Relaxed structures: TaSnS4

One point defect at a time was put into TaSnS4: S vacancy (next to 2 Sn and 1 Ta); Ta-on-Sn antisite; Sn interstitial. The perfect cell has 24 atoms. Its lattice was held, and the atoms relaxed.

A neutral S vacancy (next to 2 Sn and 1 Ta) in TaSnS4 (P2/m), 24-atom cell, relaxed in PBE+D3(BJ):
23
Lattice="-5.5822 0 -6.4262 5.6918 0 -6.5377 5.637 -7.0124 -0.0557" pbc="T T T"
S 4.387 -5.338 -12.099
S 1.421 -3.595 -10.889
S 1.708 0 -10.795
Sn 5.556 -5.165 -9.723
Sn -0.081 -1.848 -9.668
S -1.403 0 -8.522
S 4.201 -3.419 -8.447
S 7.13 -5.225 -7.621
S 1.493 -1.787 -7.566
S 1.503 -5.299 -7.471
Ta 5.772 -3.508 -6.571
Ta 0.134 -3.505 -6.515
Ta 0.097 0 -6.458
Ta -5.25 0 -6.109
S 4.243 -5.286 -5.665
S -1.394 -1.726 -5.61
S 4.333 -1.675 -5.617
S 1.603 0 -4.689
S 1.366 -3.417 -4.407
Sn 5.532 -5.425 -3.333
Sn -0.105 -1.588 -3.277
S 4.147 -3.594 -1.965
S 1.448 -1.714 -0.989

A neutral Ta-on-Sn antisite in TaSnS4 (P2/m), 24-atom cell, relaxed in PBE+D3(BJ):
{"group": "C2/m", "cell": {"a": 11.275, "b": 14.025, "c": 8.512, "beta": 130.41}, "sites": [["S", "4i", 0.0312, 0.5, 0.821], ["S", "4i", 0.0574, 0, 0.8633], ["S", "8j", 0.05, 0.2447, 0.8513], ["S", "8j", 0.2082, 0.3809, 0.6669], ["S", "8j", 0.2351, 0.1236, 0.7087], ["Sn", "2c", 0, 0, 0.5], ["Sn", "4h", 0, 0.2461, 0.5], ["Ta", "2d", 0, 0.5, 0.5], ["Ta", "8j", 0.2413, 0.3758, 0.9926]]}

A neutral Sn interstitial in TaSnS4 (P2/m), 24-atom cell, relaxed in PBE+D3(BJ):
{"group": "C2/m", "cell": {"a": 11.275, "b": 14.025, "c": 8.512, "beta": 130.41}, "sites": [["S", "4i", 0.1942, 0, 0.1643], ["S", "4i", 0.2026, 0.5, 0.1339], ["S", "8j", 0.0048, 0.1347, 0.2913], ["S", "8j", 0.0302, 0.373, 0.3051], ["S", "8j", 0.2048, 0.252, 0.1574], ["Sn", "2d", 0, 0.5, 0.5], ["Sn", "4f", 0.25, 0.25, 0.5], ["Sn", "4i", 0.1962, 0, 0.4892], ["Ta", "4g", 0, 0.1334, 0], ["Ta", "4g", 0, 0.3788, 0]]}
